Relaxed structures: Zr3Co8Al

A uniaxial stress strained Zr3Co8Al along [0001]. Positive strain is tensile. Indices refer to the conventional cell of the ordered crystal (R3m). On the cubic axes of the simpler crystal in which Al and Zr aren't told apart, [0001] is of the type <111>. The atoms and the rest of the lattice relaxed, so that the only stress is the imposed one.

Zr3Co8Al (R3m), -1.2% uniaxial strain along [0001], spin-polarized, relaxed in PBE (VASP):
{"group": "R3m", "cell": {"a": 4.851, "c": 23.446}, "sites": [["Al", "3a", 0, 0, 0.8716], ["Co", "3a", 0, 0, 0.1883], ["Co", "3a", 0, 0, 0.688], ["Co", "9b", 0.0017, 0.5009, 0.937], ["Co", "9b", 0.0027, 0.5013, 0.4387], ["Zr", "3a", 0, 0, 0.3763], ["Zr", "3a", 0, 0, 0.5044], ["Zr", "3a", 0, 0, 0.9945]]}

Zr3Co8Al (R3m), -3.6% uniaxial strain along [0001], spin-polarized, relaxed in PBE (VASP):
{"group": "R3m", "cell": {"a": 4.891, "c": 22.877}, "sites": [["Al", "3a", 0, 0, 0.8702], ["Co", "3a", 0, 0, 0.1882], ["Co", "3a", 0, 0, 0.6882], ["Co", "9b", 0.002, 0.501, 0.9372], ["Co", "9b", 0.0027, 0.5014, 0.4387], ["Zr", "3a", 0, 0, 0.376], ["Zr", "3a", 0, 0, 0.5044], ["Zr", "3a", 0, 0, 0.9952]]}
